Crystal record: VRh4 (I4/m)

This crystal was derived from CrRh4 (I4/m) by replacing Cr by V.

How was it computed?
Structure relaxed by r2SCAN in our DFT code. Relaxed separately: PBEsol (our DFT code) and the machine-learned potential PET-OMat-S.

Computing times, on virtual CPUs of a shared AMD EPYC server
Method | k-points | One run
r2SCAN (our DFT code) | 10×10×10 | 55 s on 1 CPU
PBEsol (our DFT code) | 10×10×10 | 35 s on 1 CPU
r2SCAN (our DFT code, second run) | 10×10×10 | 39 s on 1 CPU
rMS-RPBEl (VASP) | 10×10×10 | not given
PET-OMat-S | n/a | under 1 s on 1 CPU
One run is the wall time to compute the 5-atom cell from scratch, at fixed geometry with those k-points, plus any analysis of its bands, orbitals and charges, which differs between methods.

The density of states is a broadened average over interpolated bands, and can be 20% or more from the value at the Fermi level itself.

Where are the atoms?
{"space_group": "I4/m (No. 87)", "abc_angstrom": [5.951, 5.951, 3.824], "angles": [90, 90, 90], "sites": [["V", "2a", 0, 0, 0], ["Rh", "8h", 0.2004, 0.3956, 0]]}

What is known of its stability?
At 0 K, r2SCAN finds no imaginary vibration at the zone centre.

What does the calculation predict?
Formation energy (eV/atom): r2SCAN gives −0.266, PBEsol gives −0.253, PET-OMat-S gives −0.240
Volume per atom (Å³): r2SCAN gives 13.54, PBEsol gives 13.34, PET-OMat-S gives 13.86
Bulk modulus (GPa): PBEsol gives 284, PET-OMat-S gives 242
Density of states at E_F (states/eV per atom): r2SCAN gives 1.07, PBEsol gives 1.11
Shear modulus (GPa): PBEsol gives 143, PET-OMat-S gives 124
Debye temperature from elasticity (K): PBEsol gives 493, PET-OMat-S gives 462
Highest phonon at Γ (cm⁻¹): r2SCAN gives 232, PBEsol gives 235, PET-OMat-S gives 218

It has no band gap in r2SCAN, and the states at the Fermi level are mainly Rh d and V d. The hybrid HSE06 in our DFT code has no result, as its electronic state failed the program's own checks.